Relaxed structures: Cr3Ge

The amount of Ga in Cr3Ge was varied, by putting it in place of one Ge atom in cells of 32 and 16 atoms. In each cell the atoms and the lattice relaxed.

Cr3Ge (Pm-3n), relaxed in BEEF-vdW (VASP):
{"group": "Pm-3n", "cell": {"a": 4.583}, "sites": [["Cr", "6c", 0, 0.5, 0.25], ["Ge", "2a", 0, 0, 0]]}

Cr3Ge (Pm-3n), relaxed in HSEsol (our DFT code):
{"group": "Pm-3n", "cell": {"a": 4.479}, "sites": [["Cr", "6c", 0, 0.5, 0.25], ["Ge", "2a", 0, 0, 0]]}

Ga substituting for Ge in Cr3Ge (Pm-3n), 12.5% Ga, relaxed in r2SCAN (our DFT code):
{"group": "Im-3", "cell": {"a": 9.094}, "sites": [["Cr", "24g", 0, 0.2499, 0.3748], ["Cr", "24g", 0, 0.2502, 0.1251], ["Ga", "2a", 0, 0, 0], ["Ge", "6b", 0, 0, 0.5], ["Ge", "8c", 0.25, 0.25, 0.25]]}

Ga substituting for Ge in Cr3Ge (Pm-3n), 12.5% Ga, relaxed in PBEsol (our DFT code):
{"group": "Im-3", "cell": {"a": 9.058}, "sites": [["Cr", "24g", 0, 0.2499, 0.3748], ["Cr", "24g", 0, 0.2502, 0.1251], ["Ga", "2a", 0, 0, 0], ["Ge", "6b", 0, 0, 0.5], ["Ge", "8c", 0.25, 0.25, 0.25]]}

Ga substituting for Ge in Cr3Ge (Pm-3n), 12.5% Ga, relaxed in BEEF-vdW (VASP):
{"group": "Im-3", "cell": {"a": 9.169}, "sites": [["Cr", "24g", 0, 0.2499, 0.3748], ["Cr", "24g", 0, 0.2504, 0.1251], ["Ga", "2a", 0, 0, 0], ["Ge", "6b", 0, 0, 0.5], ["Ge", "8c", 0.25, 0.25, 0.25]]}

Ga substituting for Ge in Cr3Ge (Pm-3n), 12.5% Ga, relaxed in LDA (VASP):
{"group": "Im-3", "cell": {"a": 8.989}, "sites": [["Cr", "24g", 0, 0.2499, 0.1248], ["Cr", "24g", 0, 0.2499, 0.3748], ["Ga", "2a", 0, 0, 0], ["Ge", "6b", 0, 0, 0.5], ["Ge", "8c", 0.25, 0.25, 0.25]]}

Ga substituting for Ge in Cr3Ge (Pm-3n), 12.5% Ga, relaxed in LAK (VASP):
{"group": "Im-3", "cell": {"a": 9.198}, "sites": [["Cr", "24g", 0, 0.2499, 0.3749], ["Cr", "24g", 0, 0.2502, 0.1252], ["Ga", "2a", 0, 0, 0], ["Ge", "6b", 0, 0, 0.5], ["Ge", "8c", 0.25, 0.25, 0.25]]}

Ga substituting for Ge in Cr3Ge (Pm-3n), 12.5% Ga, relaxed in HSE06 (our DFT code):
{"group": "Im-3", "cell": {"a": 9.032}, "sites": [["Cr", "24g", 0, 0.2499, 0.3748], ["Cr", "24g", 0, 0.2503, 0.1252], ["Ga", "2a", 0, 0, 0], ["Ge", "6b", 0, 0, 0.5], ["Ge", "8c", 0.25, 0.25, 0.25]]}

Ga substituting for Ge in Cr3Ge (Pm-3n), 12.5% Ga, relaxed in HSEsol (our DFT code):
{"group": "Im-3", "cell": {"a": 8.961}, "sites": [["Cr", "24g", 0, 0.2499, 0.3748], ["Cr", "24g", 0, 0.2502, 0.1252], ["Ga", "2a", 0, 0, 0], ["Ge", "6b", 0, 0, 0.5], ["Ge", "8c", 0.25, 0.25, 0.25]]}

Ga substituting for Ge in Cr3Ge (Pm-3n), 25% Ga, relaxed in r2SCAN (our DFT code):
{"group": "Fm-3", "cell": {"a": 9.096}, "sites": [["Cr", "48h", 0, 0.2499, 0.3747], ["Ga", "4a", 0, 0, 0], ["Ge", "4b", 0, 0, 0.5], ["Ge", "8c", 0.25, 0.25, 0.25]]}

Ga substituting for Ge in Cr3Ge (Pm-3n), 25% Ga, relaxed in PBEsol (our DFT code):
{"group": "Fm-3", "cell": {"a": 9.059}, "sites": [["Cr", "48h", 0, 0.2498, 0.3747], ["Ga", "4a", 0, 0, 0], ["Ge", "4b", 0, 0, 0.5], ["Ge", "8c", 0.25, 0.25, 0.25]]}

Ga substituting for Ge in Cr3Ge (Pm-3n), 25% Ga, relaxed in BEEF-vdW (VASP):
{"group": "Fm-3", "cell": {"a": 9.172}, "sites": [["Cr", "48h", 0, 0.2497, 0.3747], ["Ga", "4a", 0, 0, 0], ["Ge", "4b", 0, 0, 0.5], ["Ge", "8c", 0.25, 0.25, 0.25]]}

Ga substituting for Ge in Cr3Ge (Pm-3n), 25% Ga, relaxed in LDA (VASP):
{"group": "Fm-3", "cell": {"a": 8.987}, "sites": [["Cr", "48h", 0, 0.2498, 0.125], ["Ga", "4a", 0, 0, 0], ["Ge", "4b", 0, 0, 0.5], ["Ge", "8c", 0.25, 0.25, 0.25]]}

Ga substituting for Ge in Cr3Ge (Pm-3n), 25% Ga, relaxed in LAK (VASP):
{"group": "Fm-3", "cell": {"a": 9.201}, "sites": [["Cr", "48h", 0, 0.2498, 0.3747], ["Ga", "4a", 0, 0, 0], ["Ge", "4b", 0, 0, 0.5], ["Ge", "8c", 0.25, 0.25, 0.25]]}

Ga substituting for Ge in Cr3Ge (Pm-3n), 25% Ga, relaxed in HSE06 (our DFT code):
{"group": "Fm-3", "cell": {"a": 9.034}, "sites": [["Cr", "48h", 0, 0.2498, 0.3747], ["Ga", "4a", 0, 0, 0], ["Ge", "4b", 0, 0, 0.5], ["Ge", "8c", 0.25, 0.25, 0.25]]}

Ga substituting for Ge in Cr3Ge (Pm-3n), 25% Ga, relaxed in HSEsol (our DFT code):
{"group": "Fm-3", "cell": {"a": 8.963}, "sites": [["Cr", "48h", 0, 0.2498, 0.3747], ["Ga", "4a", 0, 0, 0], ["Ge", "4b", 0, 0, 0.5], ["Ge", "8c", 0.25, 0.25, 0.25]]}
